Relaxed structures from a DFT study of Sn on W's site in WSe2 (P63/mmc)

They can include metastable forms and reference structures, such as a clean host or a free molecule. Learned potentials proposed many of the starting structures, and made any amorphous part.

A periodic cell (Se36SnW17), relaxed in r2SCAN+rVV10:
54
Lattice="9.9001 0 0 4.95 8.5737 0 0 0 13.1509" pbc="T T T"
Se 8.292 6.688 1.516
Se 1.772 0.823 1.59
Se 4.932 0.94 1.589
Se 8.16 0.898 1.648
Se 3.309 3.824 1.631
Se 6.616 3.805 1.632
Se 9.851 3.974 1.594
Se 4.948 6.699 1.637
Se 11.522 6.663 1.577
W 3.375 1.915 3.285
W 6.488 1.889 3.285
Sn 10.064 1.999 3.288
W 4.975 4.782 3.285
W 11.589 4.839 3.285
W 8.181 4.942 3.286
W 6.731 7.469 3.284
W 13.108 7.531 3.284
W 9.876 7.598 3.285
Se 8.16 0.897 4.922
Se 3.309 3.824 4.939
Se 6.616 3.804 4.938
Se 4.949 6.699 4.933
Se 1.774 0.821 4.981
Se 4.932 0.939 4.98
Se 9.851 3.974 4.978
Se 11.523 6.663 4.993
Se 8.292 6.689 5.053
Se 3.296 1.904 8.197
Se 6.597 1.902 8.195
Se 9.896 1.902 8.193
Se 4.946 4.761 8.195
Se 8.245 4.759 8.199
Se 11.547 4.759 8.196
Se 6.594 7.618 8.2
Se 9.898 7.622 8.201
Se 13.196 7.62 8.196
W 1.65 0.956 9.859
W 4.951 0.959 9.859
W 8.251 0.955 9.859
W 3.301 3.812 9.859
W 6.598 3.811 9.859
W 9.901 3.811 9.858
W 4.949 6.669 9.859
W 8.249 6.67 9.859
W 11.554 6.669 9.859
Se 3.295 1.904 11.522
Se 6.597 1.902 11.523
Se 9.896 1.903 11.524
Se 4.946 4.76 11.523
Se 8.245 4.758 11.518
Se 11.547 4.759 11.521
Se 6.594 7.618 11.518
Se 9.899 7.619 11.517
Se 13.196 7.62 11.522

A periodic cell (Se36SnW17, atomic moments summing to 1.7 μB), relaxed in r2SCAN+rVV10:
54
Lattice="9.9001 0 0 4.95 8.5737 0 0 0 13.1509" pbc="T T T"
Se 4.965 0.93 1.548
Se 1.769 0.864 1.607
Se 8.153 0.895 1.624
Se 6.607 3.813 1.637
Se 9.885 3.97 1.603
Se 4.954 6.667 1.633
Se 8.283 6.695 1.557
Se 11.536 6.701 1.55
Se 3.271 3.796 1.654
W 3.435 1.846 3.285
W 6.474 1.88 3.284
Sn 9.94 1.94 3.285
W 4.947 4.76 3.285
W 8.204 4.895 3.285
W 11.567 4.913 3.284
W 6.679 7.515 3.285
W 13.125 7.522 3.285
W 9.912 7.633 3.285
Se 8.153 0.894 4.946
Se 3.271 3.796 4.916
Se 6.608 3.812 4.932
Se 4.954 6.667 4.938
Se 1.77 0.864 4.963
Se 4.966 0.929 5.022
Se 9.885 3.969 4.966
Se 8.283 6.694 5.012
Se 11.537 6.7 5.019
Se 3.298 1.904 8.197
Se 6.6 1.904 8.197
Se 9.899 1.904 8.194
Se 4.947 4.761 8.195
Se 8.247 4.761 8.198
Se 11.549 4.761 8.197
Se 6.596 7.619 8.199
Se 9.899 7.622 8.203
Se 13.2 7.621 8.197
W 1.652 0.956 9.859
W 4.953 0.959 9.86
W 8.255 0.957 9.859
W 3.303 3.813 9.859
W 6.6 3.813 9.859
W 9.903 3.813 9.859
W 4.952 6.669 9.859
W 8.251 6.671 9.859
W 11.556 6.67 9.859
Se 3.297 1.904 11.522
Se 6.601 1.904 11.522
Se 9.899 1.904 11.524
Se 4.947 4.76 11.524
Se 8.247 4.76 11.519
Se 11.549 4.761 11.521
Se 6.596 7.619 11.52
Se 9.9 7.619 11.516
Se 13.2 7.621 11.521

A periodic cell (Se36SnW17, charge +2), relaxed in r2SCAN+rVV10:
54
Lattice="9.9001 0 0 4.95 8.5737 0 0 0 13.1509" pbc="T T T"
Se 4.958 0.92 1.549
Se 8.286 6.694 1.51
Se 11.529 6.699 1.546
Se 1.782 0.834 1.611
Se 8.156 0.892 1.628
Se 6.615 3.802 1.642
Se 9.869 3.991 1.609
Se 4.951 6.676 1.637
Se 3.259 3.786 1.657
W 3.445 1.836 3.292
W 6.471 1.867 3.283
Sn 9.964 1.95 3.289
W 4.946 4.761 3.288
W 8.171 4.947 3.29
W 11.569 4.931 3.285
W 6.711 7.461 3.288
W 13.11 7.518 3.292
W 9.895 7.62 3.288
Se 8.155 0.893 4.948
Se 3.258 3.789 4.919
Se 6.613 3.802 4.935
Se 4.949 6.678 4.939
Se 1.783 0.835 4.97
Se 4.964 0.922 5.027
Se 9.869 3.994 4.967
Se 11.526 6.697 5.03
Se 8.287 6.693 5.067
Se 3.297 1.904 8.204
Se 6.598 1.903 8.204
Se 9.9 1.905 8.201
Se 4.946 4.761 8.202
Se 8.245 4.76 8.207
Se 11.549 4.759 8.203
Se 6.595 7.619 8.209
Se 9.9 7.624 8.212
Se 13.198 7.621 8.205
W 1.653 0.955 9.864
W 4.95 0.962 9.864
W 8.258 0.959 9.864
W 3.305 3.815 9.864
W 6.599 3.81 9.864
W 9.902 3.814 9.863
W 4.947 6.669 9.864
W 8.254 6.673 9.864
W 11.557 6.666 9.863
Se 3.297 1.906 11.524
Se 6.598 1.903 11.523
Se 9.901 1.905 11.527
Se 4.946 4.759 11.526
Se 8.246 4.76 11.519
Se 11.548 4.76 11.524
Se 6.595 7.618 11.521
Se 9.903 7.62 11.516
Se 13.197 7.62 11.523

A periodic cell (Se36SnW17, charge -2), relaxed in r2SCAN+rVV10:
54
Lattice="9.9001 0 0 4.95 8.5737 0 0 0 13.1509" pbc="T T T"
Se 1.751 0.855 1.611
Se 4.965 0.92 1.554
Se 8.16 0.882 1.625
Se 3.273 3.781 1.648
Se 6.594 3.806 1.631
Se 9.884 3.942 1.603
Se 4.954 6.637 1.632
Se 8.273 6.673 1.593
Se 11.541 6.683 1.561
W 3.416 1.839 3.288
W 6.475 1.883 3.286
Sn 9.928 1.926 3.288
W 4.939 4.739 3.288
W 8.211 4.839 3.286
W 11.561 4.873 3.287
W 6.652 7.521 3.289
W 13.137 7.5 3.289
W 9.914 7.618 3.288
Se 3.272 3.782 4.927
Se 6.596 3.805 4.941
Se 4.954 6.636 4.947
Se 1.754 0.853 4.966
Se 4.966 0.92 5.02
Se 8.16 0.879 4.95
Se 9.884 3.938 4.971
Se 8.273 6.671 4.982
Se 11.54 6.681 5.014
Se 3.297 1.889 8.197
Se 6.6 1.888 8.197
Se 9.898 1.891 8.196
Se 4.946 4.746 8.193
Se 8.246 4.746 8.198
Se 11.548 4.746 8.197
Se 6.595 7.603 8.198
Se 9.898 7.606 8.201
Se 13.199 7.607 8.196
W 1.652 0.94 9.862
W 4.952 0.943 9.864
W 8.253 0.942 9.863
W 3.302 3.798 9.863
W 6.598 3.798 9.863
W 9.901 3.8 9.865
W 4.95 6.654 9.863
W 8.249 6.656 9.864
W 11.554 6.656 9.863
Se 3.296 1.889 11.531
Se 6.6 1.889 11.532
Se 9.899 1.89 11.531
Se 4.946 4.746 11.534
Se 8.244 4.746 11.528
Se 11.548 4.748 11.529
Se 6.595 7.605 11.529
Se 9.898 7.605 11.526
Se 13.199 7.608 11.529

A periodic cell (Se36SnW17, charge -1, atomic moments summing to 0.8 μB), relaxed in r2SCAN+rVV10:
54
Lattice="9.9001 0 0 4.95 8.5737 0 0 0 13.1509" pbc="T T T"
Se 1.764 0.841 1.586
Se 4.947 0.94 1.575
Se 8.176 0.91 1.649
Se 3.292 3.81 1.634
Se 6.604 3.813 1.633
Se 9.86 3.97 1.586
Se 4.951 6.673 1.635
Se 8.282 6.69 1.556
Se 11.534 6.678 1.576
W 3.388 1.889 3.285
W 6.487 1.892 3.284
Sn 10.042 1.991 3.285
W 4.955 4.766 3.285
W 11.575 4.849 3.284
W 8.201 4.896 3.284
W 6.69 7.511 3.285
W 13.129 7.532 3.285
W 9.891 7.617 3.285
Se 8.177 0.908 4.921
Se 3.292 3.81 4.935
Se 6.605 3.812 4.935
Se 4.951 6.672 4.936
Se 1.766 0.839 4.984
Se 4.947 0.939 4.995
Se 9.861 3.968 4.984
Se 8.283 6.69 5.013
Se 11.534 6.677 4.993
Se 3.296 1.904 8.196
Se 6.598 1.902 8.194
Se 9.897 1.903 8.193
Se 4.946 4.76 8.193
Se 8.245 4.76 8.197
Se 11.547 4.76 8.195
Se 6.594 7.618 8.198
Se 9.898 7.621 8.199
Se 13.197 7.621 8.194
W 1.651 0.955 9.859
W 4.951 0.958 9.86
W 8.252 0.955 9.859
W 3.301 3.812 9.859
W 6.599 3.811 9.859
W 9.901 3.813 9.859
W 4.949 6.669 9.859
W 8.249 6.67 9.859
W 11.554 6.67 9.859
Se 3.296 1.903 11.524
Se 6.599 1.902 11.525
Se 9.897 1.903 11.525
Se 4.946 4.76 11.525
Se 8.244 4.759 11.52
Se 11.547 4.761 11.522
Se 6.595 7.619 11.521
Se 9.899 7.619 11.519
Se 13.197 7.621 11.524

A periodic cell (Se36SnW17, charge +1, atomic moments summing to 0.8 μB), relaxed in r2SCAN+rVV10:
54
Lattice="9.9001 0 0 4.95 8.5737 0 0 0 13.1509" pbc="T T T"
Se 8.288 6.695 1.509
Se 1.776 0.837 1.603
Se 4.952 0.931 1.563
Se 8.156 0.895 1.629
Se 3.284 3.805 1.649
Se 6.617 3.803 1.635
Se 9.864 3.985 1.603
Se 4.95 6.684 1.631
Se 11.528 6.689 1.563
W 3.418 1.861 3.285
W 6.483 1.878 3.284
Sn 9.983 1.961 3.286
W 4.968 4.775 3.285
W 8.174 4.95 3.286
W 11.57 4.894 3.285
W 6.716 7.462 3.283
W 13.122 7.529 3.285
W 9.885 7.617 3.285
Se 8.156 0.894 4.941
Se 3.284 3.804 4.921
Se 6.617 3.802 4.935
Se 4.951 6.684 4.938
Se 1.777 0.836 4.967
Se 4.953 0.93 5.006
Se 9.864 3.986 4.968
Se 11.529 6.687 5.007
Se 8.288 6.696 5.06
Se 3.297 1.904 8.198
Se 6.598 1.904 8.198
Se 9.898 1.903 8.194
Se 4.946 4.76 8.196
Se 8.246 4.76 8.2
Se 11.549 4.76 8.197
Se 6.595 7.619 8.202
Se 9.899 7.622 8.204
Se 13.198 7.62 8.198
W 1.651 0.957 9.86
W 4.952 0.96 9.859
W 8.254 0.957 9.859
W 3.302 3.813 9.859
W 6.599 3.813 9.859
W 9.903 3.812 9.858
W 4.95 6.668 9.859
W 8.251 6.67 9.859
W 11.556 6.669 9.859
Se 3.297 1.905 11.521
Se 6.599 1.903 11.521
Se 9.898 1.904 11.524
Se 4.946 4.76 11.522
Se 8.246 4.759 11.516
Se 11.548 4.761 11.52
Se 6.595 7.619 11.518
Se 9.9 7.62 11.514
Se 13.198 7.62 11.52

A periodic cell (Se76SnW37, atomic moments summing to 1.7 μB), relaxed in r2SCAN+rVV10:
114
Lattice="-11.5501 -8.5737 0 -13.2001 5.7158 0 -6.6001 0 -13.1509" pbc="T T T"
Se -26.341 -1.945 -11.565
Se -19.817 -1.837 -11.551
Se -16.497 -1.823 -11.567
Se -11.614 0.921 -11.552
Se -16.466 3.772 -11.559
Se -16.373 -7.714 -11.536
Se -24.741 -4.777 -11.526
Se -21.449 -4.777 -11.518
Se -14.888 -4.783 -11.497
Se -18.151 -4.585 -11.532
Se -9.966 -1.96 -11.548
Se -23.093 -1.913 -11.528
Se -13.227 -1.924 -11.528
Se -24.779 0.928 -11.531
Se -8.388 0.854 -11.529
Se -21.477 0.957 -11.53
Se -18.165 0.973 -11.521
Se -14.858 0.955 -11.532
Se -19.817 3.799 -11.524
Sn -18.155 -6.675 -9.863
W -14.71 -6.732 -9.863
W -26.395 -3.826 -9.863
W -23.098 -3.818 -9.863
W -13.218 -3.827 -9.863
W -19.867 -3.685 -9.863
W -16.484 -3.645 -9.863
W -8.333 -1.071 -9.863
W -24.747 -0.977 -9.863
W -11.585 -0.973 -9.863
W -21.456 -0.935 -9.863
W -18.15 -0.932 -9.863
W -14.866 -0.942 -9.863
W -23.147 1.883 -9.863
W -19.828 1.911 -9.863
W -16.49 1.913 -9.863
W -13.213 1.888 -9.863
W -10.028 1.875 -9.863
W -18.097 4.632 -9.864
Se -16.373 -7.714 -8.19
Se -21.449 -4.776 -8.209
Se -14.888 -4.784 -8.228
Se -11.579 -4.788 -8.195
Se -18.151 -4.585 -8.194
Se -9.966 -1.96 -8.178
Se -26.341 -1.945 -8.161
Se -23.093 -1.913 -8.198
Se -13.226 -1.924 -8.198
Se -19.817 -1.838 -8.175
Se -16.497 -1.823 -8.158
Se -11.614 0.921 -8.174
Se -8.388 0.855 -8.197
Se -21.477 0.957 -8.196
Se -18.165 0.974 -8.204
Se -14.857 0.955 -8.194
Se -19.816 3.8 -8.202
Se -16.466 3.773 -8.167
Se -13.191 3.797 -8.201
Se -18.148 -6.668 -4.959
Se -14.847 -6.668 -4.95
Se -19.801 -3.809 -4.953
Se -16.497 -3.81 -4.953
Se -18.149 -0.951 -4.951
Se -11.55 -0.952 -4.951
Se -8.25 -0.953 -4.955
Se -4.949 -0.954 -4.953
Se -19.8 1.905 -4.952
Se -16.5 1.906 -4.95
Se -9.901 1.907 -4.954
Se -11.549 -6.668 -4.944
Se -23.101 -3.808 -4.949
Se -13.199 -3.811 -4.949
Se -9.901 -3.811 -4.948
Se -21.451 -0.952 -4.948
Se -14.848 -0.952 -4.95
Se -13.201 1.908 -4.95
Se -14.849 4.764 -4.946
W -13.199 -7.62 -3.282
W -21.45 -4.762 -3.288
W -18.148 -4.762 -3.293
W -14.849 -4.762 -3.287
W -11.549 -4.762 -3.282
W -8.249 -4.763 -3.287
W -23.099 -1.905 -3.282
W -19.799 -1.905 -3.288
W -16.498 -1.905 -3.289
W -13.199 -1.905 -3.286
W -9.899 -1.904 -3.288
W -6.599 -1.905 -3.29
W -18.15 0.954 -3.288
W -14.849 0.954 -3.287
W -11.55 0.954 -3.289
W -8.249 0.954 -3.294
W -4.949 0.953 -3.291
W -16.5 3.811 -3.286
W -13.199 3.811 -3.285
Se -14.852 -6.668 -1.623
Se -11.549 -6.667 -1.616
Se -23.099 -3.811 -1.621
Se -19.798 -3.811 -1.628
Se -16.5 -3.81 -1.625
Se -13.2 -3.809 -1.621
Se -9.897 -3.808 -1.622
Se -6.6 -3.81 -1.624
Se -21.447 -0.952 -1.621
Se -18.148 -0.952 -1.626
Se -14.85 -0.952 -1.624
Se -11.548 -0.951 -1.625
Se -4.951 -0.951 -1.626
Se -8.248 -0.95 -1.628
Se -16.5 1.905 -1.624
Se -13.199 1.905 -1.622
Se -9.898 1.905 -1.628
Se -6.6 1.906 -1.63
Se -14.85 4.762 -1.62

A periodic cell (Se76SnW37, atomic moments summing to 1.7 μB), relaxed in r2SCAN+rVV10:
114
Lattice="-11.5501 -8.5737 0 -13.2001 5.7158 0 -6.6001 0 -13.1509" pbc="T T T"
Se -26.338 -1.944 -11.562
Se -19.822 -1.82 -11.566
Se -16.5 -1.829 -11.565
Se -11.63 0.914 -11.568
Se -16.375 -7.705 -11.531
Se -24.741 -4.776 -11.528
Se -21.431 -4.782 -11.496
Se -14.882 -4.788 -11.504
Se -18.157 -4.585 -11.524
Se -23.093 -1.912 -11.531
Se -13.224 -1.931 -11.525
Se -9.956 -1.947 -11.544
Se -24.774 0.928 -11.536
Se -8.402 0.865 -11.541
Se -21.48 0.964 -11.53
Se -18.16 0.968 -11.525
Se -14.856 0.951 -11.533
Se -19.814 3.784 -11.535
Se -16.473 3.774 -11.545
Sn -18.175 -6.718 -9.863
W -14.719 -6.729 -9.863
W -26.388 -3.826 -9.863
W -23.1 -3.813 -9.863
W -13.214 -3.836 -9.863
W -16.464 -3.653 -9.863
W -19.84 -3.639 -9.863
W -8.296 -1.078 -9.864
W -24.746 -0.975 -9.864
W -11.583 -0.962 -9.863
W -21.46 -0.932 -9.864
W -18.16 -0.932 -9.863
W -14.865 -0.944 -9.863
W -10.058 1.836 -9.864
W -23.147 1.89 -9.864
W -19.822 1.903 -9.863
W -16.488 1.902 -9.863
W -13.211 1.888 -9.863
W -18.129 4.645 -9.863
Se -16.376 -7.704 -8.195
Se -21.431 -4.782 -8.23
Se -14.882 -4.788 -8.223
Se -11.574 -4.788 -8.191
Se -18.158 -4.585 -8.202
Se -26.338 -1.944 -8.164
Se -23.093 -1.911 -8.196
Se -13.224 -1.931 -8.201
Se -9.955 -1.948 -8.183
Se -19.822 -1.82 -8.16
Se -16.501 -1.828 -8.161
Se -11.629 0.914 -8.158
Se -8.402 0.864 -8.186
Se -21.481 0.964 -8.197
Se -18.161 0.969 -8.202
Se -14.856 0.951 -8.193
Se -19.815 3.784 -8.192
Se -16.473 3.774 -8.181
Se -13.191 3.798 -8.198
Se -18.148 -6.667 -4.96
Se -14.844 -6.668 -4.952
Se -19.801 -3.807 -4.954
Se -16.497 -3.808 -4.955
Se -13.197 -3.811 -4.95
Se -18.15 -0.95 -4.95
Se -14.847 -0.951 -4.951
Se -11.549 -0.952 -4.951
Se -8.25 -0.955 -4.954
Se -4.948 -0.954 -4.953
Se -19.801 1.904 -4.951
Se -16.5 1.906 -4.95
Se -13.2 1.908 -4.95
Se -9.902 1.907 -4.955
Se -11.547 -6.667 -4.944
Se -23.1 -3.807 -4.949
Se -9.9 -3.812 -4.947
Se -21.452 -0.951 -4.946
Se -14.848 4.766 -4.948
W -13.199 -7.62 -3.282
W -21.449 -4.762 -3.288
W -18.149 -4.761 -3.294
W -14.849 -4.762 -3.288
W -11.549 -4.761 -3.281
W -8.249 -4.762 -3.284
W -23.099 -1.904 -3.28
W -19.799 -1.904 -3.286
W -16.499 -1.904 -3.289
W -13.199 -1.905 -3.287
W -9.899 -1.904 -3.288
W -6.599 -1.906 -3.289
W -18.15 0.954 -3.286
W -14.85 0.954 -3.287
W -11.55 0.954 -3.289
W -8.25 0.954 -3.294
W -4.949 0.954 -3.292
W -16.499 3.812 -3.287
W -13.199 3.811 -3.285
Se -14.853 -6.667 -1.624
Se -11.55 -6.667 -1.614
Se -23.098 -3.813 -1.62
Se -19.797 -3.812 -1.626
Se -16.501 -3.811 -1.626
Se -13.202 -3.808 -1.621
Se -9.898 -3.806 -1.619
Se -6.599 -3.808 -1.621
Se -21.446 -0.951 -1.619
Se -18.148 -0.952 -1.624
Se -14.85 -0.951 -1.625
Se -11.549 -0.951 -1.625
Se -4.95 -0.95 -1.626
Se -8.247 -0.949 -1.627
Se -16.5 1.906 -1.623
Se -13.199 1.904 -1.622
Se -9.898 1.904 -1.627
Se -6.6 1.907 -1.631
Se -14.85 4.763 -1.62

A periodic cell (Se76SnW37, charge +2), relaxed in r2SCAN+rVV10:
114
Lattice="-11.5501 -8.5737 0 -13.2001 5.7158 0 -6.6001 0 -13.1509" pbc="T T T"
Se -9.964 -1.96 -11.555
Se -26.319 -1.943 -11.572
Se -19.803 -1.843 -11.551
Se -16.486 -1.815 -11.575
Se -11.602 0.932 -11.553
Se -16.443 3.771 -11.575
Se -16.335 -7.709 -11.53
Se -24.729 -4.768 -11.525
Se -21.44 -4.762 -11.533
Se -14.885 -4.786 -11.499
Se -18.132 -4.579 -11.537
Se -23.082 -1.903 -11.527
Se -13.218 -1.921 -11.532
Se -24.768 0.939 -11.533
Se -8.385 0.86 -11.535
Se -21.46 0.962 -11.537
Se -18.162 0.978 -11.525
Se -14.849 0.958 -11.525
Se -19.798 3.833 -11.517
Sn -18.163 -6.657 -9.864
W -14.667 -6.725 -9.862
W -26.392 -3.819 -9.863
W -23.077 -3.812 -9.863
W -13.212 -3.821 -9.863
W -19.868 -3.698 -9.863
W -16.475 -3.63 -9.862
W -8.352 -1.055 -9.865
W -24.744 -0.964 -9.863
W -14.856 -0.951 -9.863
W -11.575 -0.966 -9.864
W -21.44 -0.929 -9.864
W -18.134 -0.929 -9.863
W -23.122 1.886 -9.864
W -19.819 1.925 -9.864
W -16.497 1.924 -9.863
W -13.199 1.9 -9.864
W -10.02 1.906 -9.865
W -18.046 4.628 -9.864
Se -16.336 -7.709 -8.197
Se -21.441 -4.763 -8.194
Se -14.884 -4.786 -8.225
Se -11.566 -4.776 -8.193
Se -18.132 -4.58 -8.189
Se -9.963 -1.959 -8.175
Se -26.318 -1.943 -8.153
Se -23.081 -1.902 -8.199
Se -13.216 -1.92 -8.195
Se -19.804 -1.843 -8.175
Se -11.6 0.932 -8.175
Se -8.386 0.86 -8.195
Se -21.46 0.963 -8.191
Se -18.163 0.979 -8.202
Se -14.849 0.958 -8.201
Se -19.8 3.833 -8.212
Se -16.444 3.771 -8.152
Se -13.179 3.806 -8.201
Se -16.486 -1.814 -8.15
Se -18.148 -6.668 -4.96
Se -19.8 -3.808 -4.953
Se -16.496 -3.808 -4.953
Se -8.25 -0.954 -4.953
Se -4.949 -0.955 -4.951
Se -19.801 1.906 -4.951
Se -9.902 1.906 -4.953
Se -14.844 -6.668 -4.949
Se -11.548 -6.667 -4.942
Se -23.1 -3.808 -4.948
Se -13.198 -3.812 -4.948
Se -9.901 -3.812 -4.947
Se -21.451 -0.952 -4.948
Se -18.149 -0.951 -4.95
Se -14.847 -0.951 -4.949
Se -11.55 -0.952 -4.949
Se -16.5 1.905 -4.948
Se -13.2 1.908 -4.949
Se -14.849 4.765 -4.944
W -13.199 -7.621 -3.281
W -21.449 -4.763 -3.289
W -18.148 -4.763 -3.294
W -14.849 -4.762 -3.287
W -11.55 -4.763 -3.282
W -8.249 -4.762 -3.286
W -23.098 -1.905 -3.282
W -19.799 -1.905 -3.289
W -16.498 -1.904 -3.289
W -13.2 -1.905 -3.287
W -9.899 -1.905 -3.288
W -6.6 -1.906 -3.288
W -18.151 0.954 -3.288
W -14.849 0.953 -3.287
W -11.55 0.954 -3.288
W -8.249 0.953 -3.294
W -4.949 0.953 -3.292
W -16.5 3.811 -3.286
W -13.198 3.81 -3.286
Se -14.853 -6.668 -1.625
Se -11.548 -6.668 -1.616
Se -23.097 -3.812 -1.624
Se -19.797 -3.811 -1.63
Se -16.5 -3.81 -1.628
Se -13.201 -3.809 -1.622
Se -9.897 -3.807 -1.623
Se -6.6 -3.81 -1.624
Se -21.445 -0.951 -1.623
Se -18.148 -0.952 -1.627
Se -14.85 -0.952 -1.625
Se -11.549 -0.951 -1.626
Se -4.95 -0.951 -1.627
Se -8.248 -0.949 -1.629
Se -16.5 1.904 -1.625
Se -13.199 1.906 -1.624
Se -9.897 1.905 -1.629
Se -6.599 1.907 -1.633
Se -14.85 4.761 -1.622

A periodic cell (Se76SnW37, charge -2), relaxed in r2SCAN+rVV10:
114
Lattice="-11.5501 -8.5737 0 -13.2001 5.7158 0 -6.6001 0 -13.1509" pbc="T T T"
Se -26.339 -1.935 -11.554
Se -9.959 -1.947 -11.552
Se -19.811 -1.835 -11.554
Se -16.496 -1.844 -11.558
Se -11.606 0.926 -11.554
Se -16.448 3.77 -11.556
Se -16.369 -7.705 -11.523
Se -24.732 -4.774 -11.523
Se -21.446 -4.765 -11.514
Se -14.857 -4.772 -11.512
Se -18.155 -4.599 -11.529
Se -23.08 -1.904 -11.527
Se -13.22 -1.919 -11.525
Se -24.766 0.932 -11.528
Se -14.85 0.949 -11.534
Se -8.376 0.875 -11.518
Se -21.467 0.972 -11.529
Se -18.153 0.972 -11.522
Se -19.803 3.814 -11.512
W -14.715 -6.688 -9.863
Sn -18.138 -6.648 -9.864
W -26.381 -3.825 -9.863
W -23.087 -3.812 -9.864
W -13.209 -3.824 -9.863
W -19.861 -3.683 -9.864
W -16.444 -3.684 -9.864
W -8.334 -1.067 -9.863
W -24.734 -0.978 -9.863
W -11.575 -0.965 -9.863
W -21.442 -0.919 -9.863
W -18.148 -0.932 -9.864
W -14.867 -0.938 -9.864
W -23.138 1.899 -9.863
W -19.811 1.918 -9.864
W -16.476 1.905 -9.864
W -13.21 1.881 -9.864
W -10.033 1.893 -9.864
W -18.069 4.648 -9.864
Se -16.369 -7.705 -8.205
Se -21.446 -4.764 -8.214
Se -14.857 -4.772 -8.214
Se -11.565 -4.784 -8.198
Se -18.155 -4.599 -8.199
Se -26.339 -1.935 -8.173
Se -23.08 -1.904 -8.2
Se -13.22 -1.918 -8.202
Se -9.959 -1.947 -8.175
Se -19.811 -1.835 -8.174
Se -16.496 -1.845 -8.169
Se -14.849 0.949 -8.193
Se -11.605 0.926 -8.173
Se -8.375 0.876 -8.208
Se -21.466 0.972 -8.198
Se -18.153 0.972 -8.205
Se -19.802 3.814 -8.215
Se -16.448 3.771 -8.171
Se -13.182 3.8 -8.204
Se -18.149 -6.668 -4.961
Se -14.847 -6.668 -4.954
Se -23.101 -3.808 -4.951
Se -19.802 -3.809 -4.956
Se -16.498 -3.81 -4.956
Se -13.198 -3.811 -4.951
Se -18.151 -0.952 -4.952
Se -14.848 -0.952 -4.951
Se -11.551 -0.954 -4.953
Se -8.25 -0.954 -4.958
Se -4.949 -0.953 -4.956
Se -19.801 1.904 -4.953
Se -16.5 1.905 -4.952
Se -13.2 1.908 -4.951
Se -9.901 1.907 -4.958
Se -11.549 -6.668 -4.946
Se -9.901 -3.812 -4.949
Se -21.452 -0.952 -4.949
Se -14.849 4.764 -4.949
W -13.2 -7.621 -3.283
W -21.45 -4.762 -3.288
W -18.149 -4.762 -3.294
W -14.85 -4.763 -3.288
W -11.55 -4.762 -3.282
W -8.249 -4.763 -3.286
W -23.099 -1.905 -3.281
W -19.8 -1.905 -3.287
W -16.499 -1.906 -3.29
W -13.199 -1.906 -3.286
W -9.899 -1.905 -3.288
W -6.599 -1.905 -3.29
W -18.15 0.953 -3.288
W -14.849 0.953 -3.287
W -11.549 0.953 -3.29
W -8.249 0.953 -3.295
W -4.949 0.953 -3.292
W -16.499 3.811 -3.288
W -13.199 3.811 -3.285
Se -14.852 -6.668 -1.622
Se -11.55 -6.668 -1.615
Se -23.099 -3.811 -1.618
Se -19.798 -3.812 -1.626
Se -16.501 -3.811 -1.624
Se -13.201 -3.81 -1.619
Se -9.898 -3.809 -1.619
Se -6.599 -3.809 -1.622
Se -21.448 -0.952 -1.618
Se -18.148 -0.952 -1.624
Se -14.851 -0.952 -1.624
Se -11.549 -0.951 -1.623
Se -8.248 -0.95 -1.628
Se -4.951 -0.952 -1.626
Se -16.499 1.906 -1.624
Se -13.199 1.905 -1.622
Se -9.898 1.904 -1.628
Se -6.6 1.906 -1.63
Se -14.85 4.763 -1.619
